Crystal record: Sr3Mg3N2Sb2 (Fmmm)

This crystal was derived from Sr3NSb (Pm-3m) by replacing 50% of the Sr by Mg in an ordered pattern.

Method
The geometry is from r2SCAN (VASP, 520 eV cutoff) under symmetry constraints. Values from the hybrid HSE06 (VASP), PBEsol (VASP) and the machine-learned potential PET-OMat-S+D3(BJ) follow a separate relaxation.

Computing times, on virtual CPUs of a shared AMD EPYC server
Method | k-points | One run
r2SCAN (VASP) | 5×5×5 | 7.6 min on 1 CPU
PBEsol (VASP) | 5×5×5 | 3.8 min on 1 CPU
HSE06 (VASP) | 3×3×3 | 6.6 min on 16 CPUs
PET-OMat-S+D3(BJ) | n/a | under 1 s on 1 CPU
One run is the wall time to compute the 10-atom cell from scratch, at fixed geometry with those k-points, plus any analysis of its bands, orbitals and charges, which differs between methods. Semilocal runs correct the energies, forces and stresses of HSE06 (VASP) for a coarse k-mesh, and a single run's time leaves them out.

A machine-learned potential finds that this structure, once disturbed, distorts and gains at least 17 meV per atom.

Structure
The crystal is orthorhombic (Fmmm). Its primitive cell in POSCAR format:
Sr3Mg3N2Sb2
1.0
4.395 0 5.2177
0 4.8537 5.2177
-4.395 0 5.2177
N Mg Sr Sb
2 3 3 2
Direct
0.271 0.4581 0.771
0.729 0.5419 0.229
0 0.5 0
0.5 0.5 0.5
0.5 0 0
0 0 0.5
0 0.5 0.5
0.5 0.5 0
0 0 0
0.5 0 0.5

Sr has 2 N at 2.62 to 2.63 and 4 Sb at 3.27 to 3.41 Å.

Stability
At 0 K, PBEsol finds it unstable, with imaginary vibration at the zone centre (down to 59i cm⁻¹).

Properties
Property | r2SCAN | HSE06 | PBEsol | PET-OMat-S+D3(BJ)
Formation energy (eV/atom) | −0.873 | −0.769 | −0.787 | −0.810
Volume per atom (Å³) | 22.26 | 22.13 | 21.77 | 21.67
Bulk modulus (GPa) | n/a | n/a | 62 | 62
Shear modulus (GPa) | n/a | n/a | 48 | 45
Debye temperature from elasticity (K) | n/a | n/a | 377 | 367

It has no band gap in r2SCAN. It has none in HSE06 either.